Relaxed structures: LaNi2P2

Films of LaNi2P2 with (100) faces were cut to different thicknesses. Each has the bulk's composition, and bare surfaces. The in-plane lattice was held at the bulk's, and all atoms relaxed.

The (100) surface of LaNi2P2 (I4/mmm), 4.0 Å film, relaxed in r2SCAN:
10
Lattice="9.6932 0 0 0 3.9912 0 0 0 14.9795" pbc="T T F"
P 1.259 1.996 6.49
La 4.847 1.996 6.508
P 8.434 1.996 6.49
Ni 2.176 0 6.776
Ni 7.518 0 6.776
Ni 2.671 1.996 8.203
Ni 7.022 1.996 8.203
La 0 0 8.472
P 3.588 0 8.49
P 6.106 0 8.49

The (100) surface of LaNi2P2 (I4/mmm), 4.0 Å film, relaxed in PBEsol:
10
Lattice="9.5165 0 0 0 3.959 0 0 0 14.9795" pbc="T T F"
P 1.22 1.98 6.479
La 4.758 1.98 6.489
P 8.296 1.98 6.479
Ni 2.162 0 6.756
Ni 7.354 0 6.756
Ni 2.596 1.98 8.223
Ni 6.921 1.98 8.223
La 0 0 8.49
P 3.538 0 8.5
P 5.979 0 8.5

The (100) surface of LaNi2P2 (I4/mmm), 5.9 Å film, relaxed in r2SCAN:
15
Lattice="9.6932 0 0 0 3.9912 0 0 0 16.959" pbc="T T F"
P 1.638 1.996 6.375
La 4.847 1.996 6.386
P 8.055 1.996 6.375
Ni 2.406 0 6.789
Ni 7.287 0 6.789
La 0 0 8.48
P 3.733 0 8.48
P 5.96 0 8.48
Ni 2.584 1.996 8.48
Ni 7.109 1.996 8.48
Ni 2.406 0 10.17
Ni 7.287 0 10.17
P 1.638 1.996 10.584
La 4.847 1.996 10.573
P 8.055 1.996 10.584

The (100) surface of LaNi2P2 (I4/mmm), 5.9 Å film, relaxed in PBEsol (doubtful: this method may have relaxed the cell to another structure than the given one):
15
Lattice="9.5165 0 0 0 3.959 0 0 0 16.959" pbc="T T F"
P 1.251 1.98 6.447
P 8.266 1.98 6.447
La 4.758 1.98 6.499
Ni 2.226 0 6.735
Ni 7.29 0 6.735
La 0 0 8.48
P 3.563 0 8.48
P 5.954 0 8.48
Ni 2.441 1.98 8.48
Ni 7.075 1.98 8.48
Ni 2.226 0 10.224
Ni 7.29 0 10.224
P 1.251 1.98 10.512
La 4.758 1.98 10.46
P 8.266 1.98 10.512

The (100) surface of LaNi2P2 (I4/mmm), 7.9 Å film, relaxed in r2SCAN:
20
Lattice="9.6932 0 0 0 3.9912 0 0 0 18.9386" pbc="T T F"
P 1.833 1.996 6.395
La 4.847 1.996 6.416
P 7.86 1.996 6.395
Ni 2.669 0 6.812
Ni 7.024 0 6.812
La 0 0 7.976
Ni 2.627 1.996 8.55
Ni 7.066 1.996 8.55
P 3.706 0 8.706
P 5.987 0 8.706
P 1.14 1.996 10.232
P 8.553 1.996 10.232
Ni 2.22 0 10.389
Ni 7.473 0 10.389
La 4.847 1.996 10.962
Ni 2.177 1.996 12.126
Ni 7.516 1.996 12.126
La 0 0 12.522
P 3.013 0 12.544
P 6.68 0 12.544

The (100) surface of LaNi2P2 (I4/mmm), 7.9 Å film, relaxed in PBEsol:
20
Lattice="9.5165 0 0 0 3.959 0 0 0 18.9386" pbc="T T F"
P 1.706 1.98 6.377
P 7.81 1.98 6.377
La 4.758 1.98 6.458
Ni 2.543 0 6.792
Ni 6.973 0 6.792
La 0 0 8.127
Ni 2.531 1.98 8.514
Ni 6.985 1.98 8.514
P 3.622 0 8.666
P 5.894 0 8.666
P 1.136 1.98 10.272
P 8.381 1.98 10.272
Ni 2.227 0 10.425
Ni 7.29 0 10.425
La 4.758 1.98 10.811
Ni 2.215 1.98 12.147
Ni 7.302 1.98 12.147
La 0 0 12.48
P 3.052 0 12.562
P 6.464 0 12.562
